Relaxed structures: HgSiBi2

Hydrostatic pressure was applied to HgSiBi2. The atoms and the lattice relaxed at each pressure.

HgSiBi2 (P3m1), at 1.5 GPa, relaxed in PBEsol (VASP):
{"group": "P3m1", "cell": {"a": 4.492, "c": 7.496}, "sites": [["Bi", "1a", 0, 0, 0.8628], ["Bi", "1c", "2/3", "1/3", 0.3797], ["Hg", "1c", "2/3", "1/3", 0.9971], ["Si", "1a", 0, 0, 0.5104]]}

HgSiBi2 (P3m1), at 3 GPa, relaxed in PBEsol (VASP):
{"group": "P3m1", "cell": {"a": 4.432, "c": 7.467}, "sites": [["Bi", "1a", 0, 0, 0.86], ["Bi", "1c", "2/3", "1/3", 0.3796], ["Hg", "1c", "2/3", "1/3", 0.0008], ["Si", "1a", 0, 0, 0.5096]]}

HgSiBi2 (P3m1), at 4.5 GPa, relaxed in PBEsol (VASP):
{"group": "P3m1", "cell": {"a": 4.379, "c": 7.44}, "sites": [["Bi", "1a", 0, 0, 0.8572], ["Bi", "1c", "2/3", "1/3", 0.3795], ["Hg", "1c", "2/3", "1/3", 0.0041], ["Si", "1a", 0, 0, 0.5091]]}

HgSiBi2 (P3m1), at 6 GPa, relaxed in PBEsol (VASP) (doubtful):
{"group": "P3m1", "cell": {"a": 4.284, "c": 7.56}, "sites": [["Bi", "1a", 0, 0, 0.8514], ["Bi", "1c", "2/3", "1/3", 0.3766], ["Hg", "1c", "2/3", "1/3", 0.0106], ["Si", "1a", 0, 0, 0.5114]]}
